Ca3NiReSe7 (I4mm)

This crystal was modelled from Ca3MnReO7 (I4mm; itself made from Ca3Mn2O7 by substitution) by replacing O by Se, then replacing Mn by Ni.

Method
PBEsol: plane-wave DFT (VASP), gave the structure
PET-OMat-S: machine-learned potential, relaxed for itself

Computing times, on virtual CPUs of a shared server
Method | k-points | One run
PBEsol (VASP) | 8×8×8 | 3 min on 12 CPUs
PET-OMat-S | n/a | under 1 s on 1 CPU
One run is the wall time to compute the 12-atom cell from scratch, at fixed geometry with those k-points, plus any analysis of its bands, orbitals and charges, which differs between methods.

A machine-learned potential finds that this structure, once disturbed, distorts and gains at least 79 meV per atom. The density of states is a broadened average over interpolated bands, and can be 20% or more from the value at the Fermi level itself. The properties listed below are for a state with no moment on Ni.

Properties
Property | PBEsol | PET-OMat-S
Formation energy (eV/atom) | −0.826 | −0.812
Volume per atom (Å³) | 22.74 | 24.41
Density of states within 0.4 eV of E_F (states/eV per atom) | 0.56 | n/a

It has no band gap in PBEsol, and the states at the Fermi level are mainly Re d and Se p.

Stability
At 0 K, PET-OMat-S finds it unstable, with imaginary vibration at the zone centre (down to 75i cm⁻¹).

Structure
The crystal is tetragonal (I4mm). Its primitive cell in POSCAR format:
Ca3NiReSe7
1.0
0 -4.1242 0
-4.1242 0 0
2.0621 -2.0621 -16.0464
Se Ca Ni Re
7 3 1 1
Direct
0.0008 0.9992 0.9984
0.7982 0.2018 0.4036
0.2135 0.7865 0.5729
0.9062 0.5938 0.1876
0.4062 0.0938 0.1876
0.1181 0.3819 0.7638
0.6181 0.8819 0.7638
0.4809 0.5191 0.0382
0.7058 0.2942 0.5883
0.3037 0.6963 0.3925
0.8714 0.1286 0.2571
0.0769 0.9231 0.8462